Relaxed structures: Ti3WIr2

The outermost plane of Ir on both faces of a (110) film of Ti3WIr2 was replaced by Co, Ni or Rh. The film has 24 atoms in its cell. They relaxed, at the in-plane lattice that an earlier step gave it.

A (110) film of Ti3WIr2, about 9 Å thick ({110} on the underlying cubic axes), relaxed in PBEsol:
24
Lattice="9.2457 0 0 0 4.3935 0 0 0 19.5779" pbc="T T F"
Ti 0 2.197 6.418
W 4.623 0 6.517
Ti 3.026 2.197 6.495
Ti 6.219 2.197 6.495
Ir 1.515 0 6.68
Ir 7.731 0 6.68
Ti 0 0 8.687
Ti 3.087 0 8.678
Ti 6.158 0 8.678
Ir 1.492 2.197 8.684
W 4.623 2.197 8.668
Ir 7.754 2.197 8.684
Ir 1.492 0 10.894
W 4.623 0 10.91
Ir 7.754 0 10.894
Ti 0 2.197 10.891
Ti 3.087 2.197 10.9
Ti 6.158 2.197 10.9
Ir 1.515 2.197 12.897
Ir 7.731 2.197 12.897
Ti 3.026 0 13.082
Ti 6.219 0 13.082
W 4.623 2.197 13.061
Ti 0 0 13.16

A (110) film of Ti3WIr2, about 9 Å thick ({110} on the underlying cubic axes), relaxed in r2SCAN:
24
Lattice="9.2457 0 0 0 4.3935 0 0 0 19.5779" pbc="T T F"
W 4.623 0 6.449
Ti 0 2.197 6.38
Ti 3.029 2.197 6.458
Ti 6.217 2.197 6.458
Ir 1.518 0 6.653
Ir 7.728 0 6.653
Ti 0 0 8.676
Ti 3.089 0 8.663
Ti 6.157 0 8.663
Ir 1.492 2.197 8.675
W 4.623 2.197 8.651
Ir 7.754 2.197 8.675
Ir 1.492 0 10.902
W 4.623 0 10.927
Ir 7.754 0 10.902
Ti 0 2.197 10.902
Ti 3.089 2.197 10.915
Ti 6.157 2.197 10.915
Ir 1.518 2.197 12.925
Ir 7.728 2.197 12.925
Ti 3.029 0 13.12
Ti 6.217 0 13.12
W 4.623 2.197 13.129
Ti 0 0 13.198

A (110) film of Ti3WIr2, about 9 Å thick ({110} on the underlying cubic axes), with Co for the outermost Ir, relaxed in PBEsol:
24
Lattice="9.2457 0 0 0 4.3935 0 0 0 19.7447" pbc="T T F"
W 4.623 0 6.64
Ti 0 2.197 6.639
Ti 3.029 2.197 6.644
Ti 6.217 2.197 6.644
Co 1.474 0 6.925
Co 7.772 0 6.925
Ti 0 0 8.738
Ti 3.072 0 8.751
Ti 6.174 0 8.751
Ir 1.5 2.197 8.773
W 4.623 2.197 8.773
Ir 7.745 2.197 8.773
Ir 1.5 0 10.972
W 4.623 0 10.972
Ir 7.745 0 10.972
Ti 0 2.197 11.006
Ti 3.072 2.197 10.994
Ti 6.174 2.197 10.994
Co 1.474 2.197 12.82
Co 7.772 2.197 12.82
Ti 0 0 13.105
Ti 3.029 0 13.101
Ti 6.217 0 13.101
W 4.623 2.197 13.104

A (110) film of Ti3WIr2, about 9 Å thick ({110} on the underlying cubic axes), with Co for the outermost Ir, relaxed in r2SCAN:
24
Lattice="9.2457 0 0 0 4.3935 0 0 0 19.7447" pbc="T T F"
W 4.623 0 6.571
Ti 0 2.197 6.593
Ti 3.018 2.197 6.606
Ti 6.228 2.197 6.606
Co 1.475 0 6.891
Co 7.77 0 6.891
Ti 0 0 8.731
Ti 3.075 0 8.736
Ti 6.17 0 8.736
Ir 1.498 2.197 8.76
W 4.623 2.197 8.756
Ir 7.748 2.197 8.76
Ir 1.498 0 10.984
W 4.623 0 10.989
Ir 7.748 0 10.984
Ti 0 2.197 11.014
Ti 3.075 2.197 11.009
Ti 6.17 2.197 11.009
Co 1.475 2.197 12.854
Co 7.77 2.197 12.854
Ti 3.018 0 13.139
Ti 6.228 0 13.139
Ti 0 0 13.152
W 4.623 2.197 13.174

A (110) film of Ti3WIr2, about 9 Å thick ({110} on the underlying cubic axes), with Ni for the outermost Ir, relaxed in PBEsol:
24
Lattice="9.2457 0 0 0 4.3935 0 0 0 19.7447" pbc="T T F"
W 4.623 0 6.636
Ti 3.095 2.197 6.629
Ti 6.151 2.197 6.629
Ti 0 2.197 6.662
Ni 1.431 0 6.879
Ni 7.815 0 6.879
Ti 3.095 0 8.749
Ti 6.15 0 8.749
Ti 0 0 8.782
Ir 1.496 2.197 8.761
W 4.623 2.197 8.772
Ir 7.749 2.197 8.761
Ir 1.496 0 10.984
W 4.623 0 10.973
Ir 7.749 0 10.984
Ti 0 2.197 10.963
Ti 3.095 2.197 10.995
Ti 6.15 2.197 10.995
Ni 1.431 2.197 12.866
Ni 7.815 2.197 12.866
Ti 0 0 13.083
Ti 3.095 0 13.116
Ti 6.151 0 13.116
W 4.623 2.197 13.108

A (110) film of Ti3WIr2, about 9 Å thick ({110} on the underlying cubic axes), with Ni for the outermost Ir, relaxed in r2SCAN:
24
Lattice="9.2457 0 0 0 4.3935 0 0 0 19.7447" pbc="T T F"
W 4.623 0 6.574
Ti 0 2.197 6.627
Ti 3.085 2.197 6.594
Ti 6.161 2.197 6.594
Ni 1.43 0 6.845
Ni 7.816 0 6.845
Ti 3.098 0 8.732
Ti 6.148 0 8.732
Ti 0 0 8.766
Ir 1.494 2.197 8.751
W 4.623 2.197 8.755
Ir 7.752 2.197 8.751
Ir 1.494 0 10.994
W 4.623 0 10.99
Ir 7.752 0 10.994
Ti 0 2.197 10.979
Ti 3.098 2.197 11.012
Ti 6.148 2.197 11.012
Ni 1.43 2.197 12.899
Ni 7.816 2.197 12.899
Ti 0 0 13.117
Ti 3.085 0 13.151
Ti 6.161 0 13.151
W 4.623 2.197 13.171

A (110) film of Ti3WIr2, about 9 Å thick ({110} on the underlying cubic axes), with Rh for the outermost Ir, relaxed in PBEsol:
24
Lattice="9.2457 0 0 0 4.3935 0 0 0 19.7447" pbc="T T F"
W 4.623 0 6.622
Ti 0 2.197 6.56
Ti 3.059 2.197 6.599
Ti 6.187 2.197 6.599
Rh 1.496 0 6.774
Rh 7.749 0 6.774
Ti 0 0 8.769
Ti 3.089 0 8.759
Ti 6.157 0 8.759
Ir 1.491 2.197 8.763
W 4.623 2.197 8.759
Ir 7.755 2.197 8.763
Ir 1.491 0 10.982
W 4.623 0 10.986
Ir 7.755 0 10.982
Ti 0 2.197 10.976
Ti 3.089 2.197 10.985
Ti 6.157 2.197 10.985
Rh 1.496 2.197 12.971
Rh 7.749 2.197 12.971
Ti 3.059 0 13.146
Ti 6.187 0 13.146
W 4.623 2.197 13.123
Ti 0 0 13.185

A (110) film of Ti3WIr2, about 9 Å thick ({110} on the underlying cubic axes), with Rh for the outermost Ir, relaxed in r2SCAN:
24
Lattice="9.2457 0 0 0 4.3935 0 0 0 19.7447" pbc="T T F"
Ti 0 2.197 6.521
W 4.623 0 6.553
Ti 3.061 2.197 6.56
Ti 6.185 2.197 6.56
Rh 1.496 0 6.742
Rh 7.749 0 6.742
Ti 3.091 0 8.742
Ti 6.155 0 8.742
W 4.623 2.197 8.744
Ti 0 0 8.76
Ir 1.49 2.197 8.753
Ir 7.756 2.197 8.753
Ir 1.49 0 10.992
W 4.623 0 11.001
Ir 7.756 0 10.992
Ti 0 2.197 10.985
Ti 3.091 2.197 11.002
Ti 6.155 2.197 11.002
Rh 1.496 2.197 13.002
Rh 7.749 2.197 13.002
Ti 0 0 13.224
Ti 3.061 0 13.184
Ti 6.185 0 13.184
W 4.623 2.197 13.191
